Relaxed structures: Mg6YTi

One point defect at a time was put into Mg6YTi: Y-on-Mg antisite (site 2 of 2); Ti vacancy; Ti-on-Y antisite. The perfect cell has 32 atoms. Its lattice was held, and the atoms relaxed.

Mg6YTi (P4/mmm), spin-polarized, relaxed in r2SCAN:
{"group": "P4/mmm", "cell": {"a": 6.528, "c": 4.337}, "sites": [["Mg", "2f", 0, 0.5, 0], ["Mg", "4k", 0.263, 0.263, 0.5], ["Ti", "1c", 0.5, 0.5, 0], ["Y", "1a", 0, 0, 0]]}

A neutral Y-on-Mg antisite (site 2 of 2) in Mg6YTi (P4/mmm), 32-atom cell, spin-polarized, relaxed in r2SCAN:
{"group": "Imm2", "cell": {"a": 9.232, "b": 17.347, "c": 9.232}, "sites": [["Mg", "2a", 0, 0, 0.739], ["Mg", "2b", 0, 0.5, 0.2615], ["Mg", "2b", 0, 0.5, 0.7353], ["Mg", "4c", 0.2373, 0.5, 0.4978], ["Mg", "4c", 0.2443, 0, 0.5117], ["Mg", "4d", 0, 0.2476, 0.2626], ["Mg", "4d", 0, 0.2495, 0.7349], ["Mg", "8e", 0.2361, 0.2493, 0.4988], ["Mg", "8e", 0.2442, 0.3716, 0.7462], ["Mg", "8e", 0.2469, 0.3727, 0.2517], ["Ti", "4d", 0, 0.124, 0.5036], ["Ti", "4d", 0, 0.3741, 0.4978], ["Y", "2a", 0, 0, 0.2682], ["Y", "4d", 0, 0.1273, 0.9972], ["Y", "4d", 0, 0.3733, 0.9989]]}

A neutral Y-on-Mg antisite (site 2 of 2) in Mg6YTi (P4/mmm), 32-atom cell, spin-polarized, relaxed in PBEsol:
{"group": "Imm2", "cell": {"a": 9.125, "b": 17.285, "c": 9.125}, "sites": [["Mg", "2a", 0, 0, 0.7383], ["Mg", "2b", 0, 0.5, 0.2613], ["Mg", "2b", 0, 0.5, 0.7362], ["Mg", "4c", 0.2362, 0.5, 0.4982], ["Mg", "4c", 0.2446, 0, 0.5091], ["Mg", "4d", 0, 0.248, 0.2631], ["Mg", "4d", 0, 0.2486, 0.7347], ["Mg", "8e", 0.2358, 0.2494, 0.4992], ["Mg", "8e", 0.2446, 0.3719, 0.7471], ["Mg", "8e", 0.247, 0.3735, 0.2517], ["Ti", "4d", 0, 0.123, 0.5009], ["Ti", "4d", 0, 0.374, 0.4991], ["Y", "2a", 0, 0, 0.2676], ["Y", "4d", 0, 0.1263, 0.9986], ["Y", "4d", 0, 0.3731, 0.9986]]}

A neutral Ti vacancy in Mg6YTi (P4/mmm), 32-atom cell, spin-polarized, relaxed in r2SCAN:
{"group": "I4/mmm", "cell": {"a": 9.232, "c": 17.347}, "sites": [["Mg", "8f", 0.25, 0.25, 0.25], ["Mg", "8h", 0.2408, 0.2408, 0.5], ["Mg", "16n", 0, 0.2351, 0.1224], ["Mg", "16n", 0, 0.2375, 0.375], ["Ti", "2b", 0, 0, 0.5], ["Ti", "4e", 0, 0, 0.2504], ["Y", "4c", 0, 0.5, 0], ["Y", "4d", 0, 0.5, 0.25]]}

A neutral Ti vacancy in Mg6YTi (P4/mmm), 32-atom cell, spin-polarized, relaxed in PBEsol:
{"group": "I4/mmm", "cell": {"a": 9.125, "c": 17.285}, "sites": [["Mg", "8f", 0.25, 0.25, 0.25], ["Mg", "8h", 0.2413, 0.2413, 0.5], ["Mg", "16n", 0, 0.2347, 0.1232], ["Mg", "16n", 0, 0.2377, 0.3747], ["Ti", "2b", 0, 0, 0.5], ["Ti", "4e", 0, 0, 0.2513], ["Y", "4c", 0, 0.5, 0], ["Y", "4d", 0, 0.5, 0.25]]}

A neutral Ti-on-Y antisite in Mg6YTi (P4/mmm), 32-atom cell, spin-polarized, relaxed in r2SCAN:
{"group": "I4/mmm", "cell": {"a": 9.232, "c": 17.347}, "sites": [["Mg", "8f", 0.25, 0.25, 0.25], ["Mg", "8h", 0.2439, 0.2439, 0], ["Mg", "16n", 0, 0.2534, 0.1223], ["Mg", "16n", 0, 0.2674, 0.3772], ["Ti", "2a", 0, 0, 0], ["Ti", "4c", 0, 0.5, 0], ["Ti", "4d", 0, 0.5, 0.25], ["Y", "2b", 0, 0, 0.5], ["Y", "4e", 0, 0, 0.2549]]}

A neutral Ti-on-Y antisite in Mg6YTi (P4/mmm), 32-atom cell, spin-polarized, relaxed in PBEsol:
{"group": "I4/mmm", "cell": {"a": 9.125, "c": 17.285}, "sites": [["Mg", "8f", 0.25, 0.25, 0.25], ["Mg", "8h", 0.2436, 0.2436, 0], ["Mg", "16n", 0, 0.2532, 0.1223], ["Mg", "16n", 0, 0.2675, 0.3769], ["Ti", "2a", 0, 0, 0], ["Ti", "4c", 0, 0.5, 0], ["Ti", "4d", 0, 0.5, 0.25], ["Y", "2b", 0, 0, 0.5], ["Y", "4e", 0, 0, 0.254]]}
